Relaxed structures: Cd5Se3Te2

Films of Cd5Se3Te2 with (100) faces were cut to different thicknesses. Each has the bulk's composition, and bare surfaces. Indices refer to the conventional cell of the ordered crystal (Imm2). On the cubic axes of the simpler crystal in which Se and Te aren't told apart, (100) is of the type {110}. The in-plane lattice was held at the bulk's, and all atoms relaxed.

Cd5Se3Te2 (Imm2), relaxed in PBE (GPAW):
{"group": "Imm2", "cell": {"a": 4.492, "b": 22.473, "c": 6.329}, "sites": [["Cd", "2b", 0, 0.5, 0.0137], ["Cd", "4d", 0, 0.0947, 0.0118], ["Cd", "4d", 0, 0.3062, 0.9805], ["Se", "2a", 0, 0, 0.7517], ["Se", "4d", 0, 0.4058, 0.7494], ["Te", "4d", 0, 0.1974, 0.7506]]}

The (100) surface of Cd5Se3Te2 (Imm2), 4.5 Å film, relaxed in PBE (GPAW):
20
Lattice="6.3287 0 0 0 22.4729 0 0 0 15.2531" pbc="T T F"
Te 4.527 4.509 6.117
Te 4.527 17.964 6.117
Se 4.495 0 6.318
Se 4.51 9.05 6.416
Se 4.51 13.423 6.416
Cd 3.366 2.203 7.207
Cd 3.366 20.27 7.207
Cd 3.436 6.812 7.298
Cd 3.381 11.236 7.346
Cd 3.436 15.66 7.298
Cd 0.217 0 7.907
Cd 0.272 4.424 7.955
Cd 0.202 9.034 8.046
Cd 0.202 13.439 8.046
Cd 0.272 18.049 7.955
Se 1.346 2.187 8.837
Se 1.346 20.286 8.837
Se 1.331 11.236 8.935
Te 1.363 6.728 9.136
Te 1.363 15.745 9.136

The (100) surface of Cd5Se3Te2 (Imm2), 6.8 Å film, relaxed in PBE (GPAW):
30
Lattice="6.3287 0 0 0 22.4729 0 0 0 17.5062" pbc="T T F"
Te 4.774 4.445 6.217
Te 4.774 18.028 6.217
Se 4.669 0 6.443
Se 4.728 9.09 6.406
Se 4.728 13.383 6.406
Cd 3.514 6.832 6.91
Cd 3.514 15.641 6.91
Cd 3.342 2.187 6.992
Cd 3.361 11.236 7.007
Cd 3.342 20.286 6.992
Cd 6.03 0 8.753
Se 1.363 2.178 8.753
Cd 6.099 4.392 8.753
Te 1.395 6.768 8.753
Cd 6.028 9.082 8.753
Se 1.371 11.236 8.753
Cd 6.028 13.391 8.753
Te 1.395 15.705 8.753
Cd 6.099 18.08 8.753
Se 1.363 20.295 8.753
Cd 3.342 2.187 10.515
Cd 3.361 11.236 10.5
Cd 3.342 20.286 10.515
Cd 3.514 6.832 10.597
Cd 3.514 15.641 10.597
Se 4.669 0 11.063
Se 4.728 9.09 11.1
Se 4.728 13.383 11.1
Te 4.774 4.445 11.289
Te 4.774 18.028 11.289

The (100) surface of Cd5Se3Te2 (Imm2), 9.0 Å film, relaxed in PBE (GPAW):
40
Lattice="6.3287 0 0 0 22.4729 0 0 0 19.7593" pbc="T T F"
Te 4.739 4.447 6.126
Te 4.739 18.026 6.126
Se 4.667 0 6.406
Se 4.706 9.111 6.402
Se 4.706 13.362 6.402
Cd 3.578 6.83 7.013
Cd 3.578 15.643 7.013
Cd 3.414 2.192 7.114
Cd 3.414 20.281 7.114
Cd 3.389 11.236 7.192
Cd 6.25 4.392 8.507
Cd 6.25 18.081 8.507
Cd 6.17 0 8.574
Cd 6.138 9.08 8.622
Cd 6.138 13.393 8.622
Se 1.437 2.175 8.844
Te 1.47 6.773 8.844
Te 1.47 15.7 8.844
Se 1.437 20.298 8.844
Se 1.42 11.236 8.919
Se 4.584 0 10.84
Te 4.634 4.463 10.915
Se 4.602 9.061 10.916
Se 4.602 13.412 10.916
Te 4.634 18.009 10.915
Cd 2.974 2.157 11.137
Cd 2.974 20.316 11.137
Cd 3.006 11.236 11.185
Cd 3.086 6.845 11.252
Cd 3.086 15.628 11.252
Cd 0.224 0 12.568
Cd 0.249 9.045 12.645
Cd 0.249 13.428 12.645
Cd 0.414 4.407 12.747
Cd 0.414 18.066 12.747
Se 1.542 2.126 13.357
Se 1.502 11.236 13.354
Se 1.542 20.347 13.357
Te 1.574 6.79 13.634
Te 1.574 15.683 13.634
